Relaxed structures: KCNSe

Films of KCNSe with (010) faces were cut to different thicknesses. Each has the bulk's composition, and bare surfaces. The in-plane lattice was held at the bulk's, and all atoms relaxed.

The (010) surface of KCNSe (Pbcm), 6.7 Å film, relaxed in r2SCAN (VASP):
16
Lattice="7.6875 0 0 0 6.8948 0 0 0 18.7502" pbc="T T F"
Se 1.922 2.93 6.433
N 5.766 0.33 6.867
C 5.766 1.341 7.468
C 1.922 1.711 7.725
K 0.003 5.515 7.896
K 3.841 5.515 7.896
Se 5.766 2.802 8.509
N 1.922 0.861 8.555
Se 1.922 4.093 10.241
N 5.766 6.034 10.195
K 3.846 1.38 10.854
K 7.685 1.38 10.854
C 5.766 5.184 11.025
C 1.922 5.554 11.282
N 1.922 6.565 11.883
Se 5.766 3.965 12.317

The (010) surface of KCNSe (Pbcm), 6.7 Å film, relaxed in PBEsol (VASP):
16
Lattice="7.6634 0 0 0 6.885 0 0 0 18.7502" pbc="T T F"
Se 1.916 2.991 6.462
N 5.748 0.323 6.931
C 5.748 1.351 7.517
C 1.916 1.741 7.728
K 3.834 5.508 7.921
K 7.662 5.508 7.921
N 1.916 0.864 8.538
Se 5.748 2.822 8.548
Se 1.916 4.063 10.202
N 5.748 6.021 10.212
K 0.002 1.377 10.829
K 3.83 1.377 10.829
C 5.748 5.144 11.023
C 1.916 5.534 11.233
N 1.916 6.562 11.819
Se 5.748 3.894 12.288

The (010) surface of KCNSe (Pbcm), 10.0 Å film, relaxed in r2SCAN (VASP):
24
Lattice="7.6875 0 0 0 6.8948 0 0 0 22.0989" pbc="T T F"
Se 1.922 2.846 6.466
N 5.766 0.441 6.74
C 5.766 1.417 7.399
C 1.922 1.657 7.788
K 3.867 5.594 7.756
K 7.664 5.594 7.756
Se 5.766 2.815 8.522
N 1.922 0.829 8.64
Se 1.922 4.121 10.025
N 5.766 6.201 9.959
C 5.766 5.362 10.793
K 0 1.387 11.049
K 3.844 1.387 11.049
C 1.922 5.362 11.306
Se 5.766 4.121 12.074
N 1.922 6.201 12.14
N 5.766 0.829 13.459
Se 1.922 2.815 13.577
C 5.766 1.657 14.31
K 0.023 5.594 14.343
K 3.82 5.594 14.343
C 1.922 1.417 14.7
N 1.922 0.441 15.359
Se 5.766 2.846 15.633

The (010) surface of KCNSe (Pbcm), 10.0 Å film, relaxed in PBEsol (VASP):
24
Lattice="7.6634 0 0 0 6.885 0 0 0 22.0989" pbc="T T F"
Se 1.916 2.907 6.535
N 5.748 0.435 6.823
C 5.748 1.421 7.476
C 1.916 1.672 7.817
K 3.863 5.589 7.814
K 7.632 5.589 7.814
N 1.916 0.808 8.641
Se 5.748 2.826 8.598
Se 1.916 4.076 10.005
N 5.748 6.181 9.989
C 5.748 5.325 10.814
K 0 1.38 11.049
K 3.832 1.38 11.049
C 1.916 5.325 11.284
Se 5.748 4.076 12.094
N 1.916 6.181 12.11
N 5.748 0.808 13.458
Se 1.916 2.826 13.501
C 5.748 1.672 14.281
K 0.031 5.589 14.285
K 3.8 5.589 14.285
C 1.916 1.421 14.622
N 1.916 0.435 15.276
Se 5.748 2.907 15.564

The (010) surface of KCNSe (Pbcm), 13.4 Å film, relaxed in r2SCAN (VASP):
32
Lattice="7.6875 0 0 0 6.8948 0 0 0 25.4477" pbc="T T F"
Se 1.922 2.869 6.45
N 5.766 0.428 6.696
C 5.766 1.405 7.353
K 3.868 5.583 7.722
K 7.664 5.583 7.722
C 1.922 1.675 7.768
Se 5.766 2.806 8.473
N 1.922 0.843 8.615
N 5.766 6.145 9.895
Se 1.922 4.17 10.043
C 5.766 5.328 10.752
K 3.856 1.325 10.951
K 7.675 1.325 10.951
C 1.922 5.382 11.356
Se 5.766 4.12 12.061
N 1.922 6.189 12.22
N 5.766 0.705 13.228
Se 1.922 2.774 13.387
C 5.766 1.513 14.092
K 0.012 5.569 14.497
K 3.831 5.569 14.497
C 1.922 1.567 14.696
Se 5.766 2.725 15.404
N 1.922 0.75 15.552
N 5.766 6.052 16.833
Se 1.922 4.088 16.975
K 0.024 1.312 17.726
K 3.82 1.312 17.726
C 5.766 5.22 17.68
C 1.922 5.49 18.095
N 1.922 6.466 18.752
Se 5.766 4.026 18.998

The (010) surface of KCNSe (Pbcm), 13.4 Å film, relaxed in PBEsol (VASP):
32
Lattice="7.6634 0 0 0 6.885 0 0 0 25.4477" pbc="T T F"
Se 1.916 2.936 6.556
N 5.748 0.422 6.804
C 5.748 1.41 7.456
C 1.916 1.697 7.835
K 3.865 5.577 7.813
K 7.631 5.577 7.813
Se 5.748 2.819 8.573
N 1.916 0.828 8.653
N 5.748 6.126 9.95
Se 1.916 4.139 10.067
C 5.748 5.297 10.803
K 3.848 1.323 10.981
K 7.647 1.323 10.981
C 1.916 5.363 11.374
Se 5.748 4.084 12.114
N 1.916 6.191 12.228
N 5.748 0.694 13.22
Se 1.916 2.801 13.333
C 5.748 1.522 14.074
K 0.016 5.562 14.466
K 3.815 5.562 14.466
C 1.916 1.588 14.644
Se 5.748 2.746 15.381
N 1.916 0.759 15.498
N 5.748 6.057 16.794
Se 1.916 4.066 16.875
K 0.033 1.308 17.635
K 3.799 1.308 17.635
C 5.748 5.188 17.613
C 1.916 5.475 17.992
N 1.916 6.463 18.644
Se 5.748 3.949 18.892

The (010) surface of KCNSe (Pbcm), 16.7 Å film, relaxed in r2SCAN (VASP):
40
Lattice="7.6875 0 0 0 6.8948 0 0 0 28.7964" pbc="T T F"
Se 1.922 2.86 6.415
N 5.766 0.424 6.651
C 5.766 1.399 7.31
C 1.922 1.664 7.73
K 3.867 5.578 7.687
K 7.665 5.578 7.687
Se 5.766 2.801 8.43
N 1.922 0.83 8.575
N 5.766 6.154 9.848
Se 1.922 4.149 10.013
C 5.766 5.339 10.706
K 3.858 1.337 10.917
K 7.673 1.337 10.917
C 1.922 5.369 11.318
Se 5.766 4.133 12.017
N 1.922 6.184 12.174
N 5.766 0.763 13.177
Se 1.922 2.737 13.403
C 5.766 1.553 14.058
K 0 5.653 14.398
K 3.844 5.653 14.398
C 1.922 1.553 14.739
Se 5.766 2.737 15.393
N 1.922 0.763 15.619
N 5.766 6.184 16.623
Se 1.922 4.133 16.779
C 5.766 5.369 17.478
K 0.014 1.337 17.879
K 3.829 1.337 17.879
C 1.922 5.339 18.09
Se 5.766 4.149 18.783
N 1.922 6.154 18.949
N 5.766 0.83 20.221
Se 1.922 2.801 20.366
C 5.766 1.664 21.066
K 0.023 5.578 21.109
K 3.821 5.578 21.109
C 1.922 1.399 21.487
N 1.922 0.424 22.145
Se 5.766 2.86 22.382

The (010) surface of KCNSe (Pbcm), 16.7 Å film, relaxed in PBEsol (VASP):
40
Lattice="7.6634 0 0 0 6.885 0 0 0 28.7964" pbc="T T F"
Se 1.916 2.926 6.556
N 5.748 0.417 6.804
C 5.748 1.406 7.454
C 1.916 1.685 7.833
K 3.863 5.571 7.816
K 7.632 5.571 7.816
Se 5.748 2.816 8.57
N 1.916 0.815 8.65
N 5.748 6.137 9.943
Se 1.916 4.113 10.074
C 5.748 5.306 10.796
K 3.85 1.333 10.984
K 7.645 1.333 10.984
C 1.916 5.345 11.373
Se 5.748 4.091 12.104
N 1.916 6.182 12.217
N 5.748 0.749 13.2
Se 1.916 2.753 13.392
C 5.748 1.557 14.075
K 0 5.642 14.398
K 3.832 5.642 14.398
C 1.916 1.557 14.722
Se 5.748 2.753 15.404
N 1.916 0.749 15.596
N 5.748 6.182 16.58
Se 1.916 4.091 16.693
C 5.748 5.345 17.424
K 0.018 1.333 17.812
K 3.813 1.333 17.812
C 1.916 5.306 18.001
Se 5.748 4.113 18.722
N 1.916 6.137 18.853
N 5.748 0.815 20.146
Se 1.916 2.816 20.227
C 5.748 1.685 20.963
K 0.031 5.571 20.981
K 3.8 5.571 20.981
C 1.916 1.406 21.342
N 1.916 0.417 21.992
Se 5.748 2.926 22.24
